Relaxed structures: LaBiAl2O6

Biaxial strain was applied to LaBiAl2O6 in the (001) plane. Positive strain is tensile. The atoms and the rest of the lattice relaxed, so that the only stress is the imposed one.

LaBiAl2O6 (P42/mcm), unstable to distortion according to a learned potential, relaxed in r2SCAN+D3(BJ) (VASP):
{"group": "P4_2/mcm", "cell": {"a": 5.299, "c": 7.592}, "sites": [["Al", "4f", 0, 0.5, 0], ["Bi", "2b", 0, 0, 0.25], ["La", "2d", 0.5, 0.5, 0.25], ["O", "4e", 0, 0.5, 0.25], ["O", "4i", 0.2127, 0.2127, 0], ["O", "4j", 0.2864, 0.2864, 0.5]]}

LaBiAl2O6 (P42/mcm), -1% biaxial strain in the (001) plane, relaxed in r2SCAN (VASP):
{"group": "P4_2/mcm", "cell": {"a": 5.269, "c": 7.688}, "sites": [["Al", "4f", 0, 0.5, 0], ["Bi", "2b", 0, 0, 0.25], ["La", "2d", 0.5, 0.5, 0.25], ["O", "4e", 0, 0.5, 0.25], ["O", "4i", 0.2117, 0.2117, 0], ["O", "4j", 0.2881, 0.2881, 0.5]]}

LaBiAl2O6 (P42/mcm), -1% biaxial strain in the (001) plane, relaxed in PBEsol (VASP):
{"group": "P4_2/mcm", "cell": {"a": 5.255, "c": 7.683}, "sites": [["Al", "4f", 0, 0.5, 0], ["Bi", "2b", 0, 0, 0.25], ["La", "2d", 0.5, 0.5, 0.25], ["O", "4e", 0, 0.5, 0.25], ["O", "4i", 0.2098, 0.2098, 0], ["O", "4j", 0.2909, 0.2909, 0.5]]}

LaBiAl2O6 (P42/mcm), -1% biaxial strain in the (001) plane, relaxed in r2SCAN+D3(BJ) (VASP):
{"group": "P4_2/mcm", "cell": {"a": 5.246, "c": 7.655}, "sites": [["Al", "4f", 0, 0.5, 0], ["Bi", "2b", 0, 0, 0.25], ["La", "2d", 0.5, 0.5, 0.25], ["O", "4e", 0, 0.5, 0.25], ["O", "4i", 0.2118, 0.2118, 0], ["O", "4j", 0.2873, 0.2873, 0.5]]}

LaBiAl2O6 (P42/mcm), -2% biaxial strain in the (001) plane, relaxed in r2SCAN (VASP):
{"group": "P4_2/mcm", "cell": {"a": 5.216, "c": 7.757}, "sites": [["Al", "4f", 0, 0.5, 0], ["Bi", "2b", 0, 0, 0.25], ["La", "2d", 0.5, 0.5, 0.25], ["O", "4e", 0, 0.5, 0.25], ["O", "4i", 0.2104, 0.2104, 0], ["O", "4j", 0.2893, 0.2893, 0.5]]}

LaBiAl2O6 (P42/mcm), -2% biaxial strain in the (001) plane, relaxed in PBEsol (VASP):
{"group": "P4_2/mcm", "cell": {"a": 5.202, "c": 7.751}, "sites": [["Al", "4f", 0, 0.5, 0], ["Bi", "2b", 0, 0, 0.25], ["La", "2d", 0.5, 0.5, 0.25], ["O", "4e", 0, 0.5, 0.25], ["O", "4i", 0.2084, 0.2084, 0], ["O", "4j", 0.2922, 0.2922, 0.5]]}

LaBiAl2O6 (P42/mcm), -2% biaxial strain in the (001) plane, relaxed in r2SCAN+D3(BJ) (VASP):
{"group": "P4_2/mcm", "cell": {"a": 5.193, "c": 7.724}, "sites": [["Al", "4f", 0, 0.5, 0], ["Bi", "2b", 0, 0, 0.25], ["La", "2d", 0.5, 0.5, 0.25], ["O", "4e", 0, 0.5, 0.25], ["O", "4i", 0.2104, 0.2104, 0], ["O", "4j", 0.2887, 0.2887, 0.5]]}

LaBiAl2O6 (P42/mcm), -3% biaxial strain in the (001) plane, relaxed in r2SCAN (VASP):
{"group": "P4_2/mcm", "cell": {"a": 5.162, "c": 7.831}, "sites": [["Al", "4f", 0, 0.5, 0], ["Bi", "2b", 0, 0, 0.25], ["La", "2d", 0.5, 0.5, 0.25], ["O", "4e", 0, 0.5, 0.25], ["O", "4i", 0.2089, 0.2089, 0], ["O", "4j", 0.2909, 0.2909, 0.5]]}

LaBiAl2O6 (P42/mcm), -3% biaxial strain in the (001) plane, relaxed in PBEsol (VASP):
{"group": "P4_2/mcm", "cell": {"a": 5.149, "c": 7.823}, "sites": [["Al", "4f", 0, 0.5, 0], ["Bi", "2b", 0, 0, 0.25], ["La", "2d", 0.5, 0.5, 0.25], ["O", "4e", 0, 0.5, 0.25], ["O", "4i", 0.2068, 0.2068, 0], ["O", "4j", 0.2938, 0.2938, 0.5]]}

LaBiAl2O6 (P42/mcm), -3% biaxial strain in the (001) plane, relaxed in r2SCAN+D3(BJ) (VASP):
{"group": "P4_2/mcm", "cell": {"a": 5.14, "c": 7.797}, "sites": [["Al", "4f", 0, 0.5, 0], ["Bi", "2b", 0, 0, 0.25], ["La", "2d", 0.5, 0.5, 0.25], ["O", "4e", 0, 0.5, 0.25], ["O", "4i", 0.2087, 0.2087, 0], ["O", "4j", 0.2904, 0.2904, 0.5]]}

LaBiAl2O6 (P42/mcm), -3% biaxial strain in the (001) plane, other dimensions held, relaxed in r2SCAN (VASP):
{"group": "P4_2/mcm", "cell": {"a": 5.162, "c": 7.622}, "sites": [["Al", "4f", 0, 0.5, 0], ["Bi", "2b", 0, 0, 0.25], ["La", "2d", 0.5, 0.5, 0.25], ["O", "4e", 0, 0.5, 0.25], ["O", "4i", 0.2132, 0.2132, 0], ["O", "4j", 0.2862, 0.2862, 0.5]]}

LaBiAl2O6 (P42/mcm), -3% biaxial strain in the (001) plane, other dimensions held, relaxed in PBEsol (VASP):
{"group": "P4_2/mcm", "cell": {"a": 5.149, "c": 7.618}, "sites": [["Al", "4f", 0, 0.5, 0], ["Bi", "2b", 0, 0, 0.25], ["La", "2d", 0.5, 0.5, 0.25], ["O", "4e", 0, 0.5, 0.25], ["O", "4i", 0.2111, 0.2111, 0], ["O", "4j", 0.2892, 0.2892, 0.5]]}

LaBiAl2O6 (P42/mcm), -3% biaxial strain in the (001) plane, other dimensions held, relaxed in r2SCAN+D3(BJ) (VASP):
{"group": "P4_2/mcm", "cell": {"a": 5.14, "c": 7.592}, "sites": [["Al", "4f", 0, 0.5, 0], ["Bi", "2b", 0, 0, 0.25], ["La", "2d", 0.5, 0.5, 0.25], ["O", "4e", 0, 0.5, 0.25], ["O", "4i", 0.2132, 0.2132, 0], ["O", "4j", 0.2855, 0.2855, 0.5]]}
